Crystal record: Cu2CdSe4 (I41/a)

This crystal was derived from Cu2CdO4 (I41/a) by replacing O by Se.

How was it computed?
r2SCAN: meta-GGA DFT (VASP), gave the structure
PBEsol: plane-wave DFT (GPAW), relaxed for itself
SevenNet-l3i5: machine-learned potential, relaxed for itself

Computing times, on virtual CPUs of a shared Intel Xeon server
Method | k-points | One run
r2SCAN (VASP) | 6×6×6 | not given
r2SCAN (GPAW) | 6×6×6 | 49 min on 8 CPUs
PBEsol (GPAW) | 6×6×6 | 5.5 min on 8 CPUs
TASK (GPAW) | 6×6×6 | 31 min on 8 CPUs
HSEsol (VASP) | 3×3×3 | not given
HSE06 (VASP) | 4×4×4 | not given
SevenNet-l3i5 | n/a | under 1 s on 1 CPU
One run is the wall time to compute the 14-atom cell from scratch, at fixed geometry with those k-points, plus any analysis of its bands, orbitals and charges, which differs between methods. Semilocal runs correct the energies, forces and stresses of HSEsol (VASP) for a coarse k-mesh, and a single run's time leaves them out.

Where are the atoms?
{"space_group": "I41/a (No. 88, origin choice 1)", "abc_angstrom": [7.06, 7.06, 11.891], "angles": [90, 90, 90], "sites": [["Se", "16f", 0.2921, 0.3431, 0.1987], ["Cu", "8c", 0, 0.25, 0.125], ["Cd", "4b", 0, 0, 0.5]]}

Cd has 8 Se at 2.90 to 2.99 Å; Cu has 4 Se at 2.34 to 2.39 Å.

What does the calculation predict?
Formation energy (eV/atom): r2SCAN gives −0.194, PBEsol gives −0.117, SevenNet-l3i5 gives −0.143
Volume per atom (Å³): r2SCAN gives 21.17, PBEsol gives 20.37, SevenNet-l3i5 gives 21.99
Bulk modulus (GPa): SevenNet-l3i5 gives 45

It has no band gap in r2SCAN. It has none in HSEsol either.

What is known of its stability?
At 0 K, SevenNet-l3i5 finds it unstable, with imaginary vibration at the zone centre (down to 42i cm⁻¹).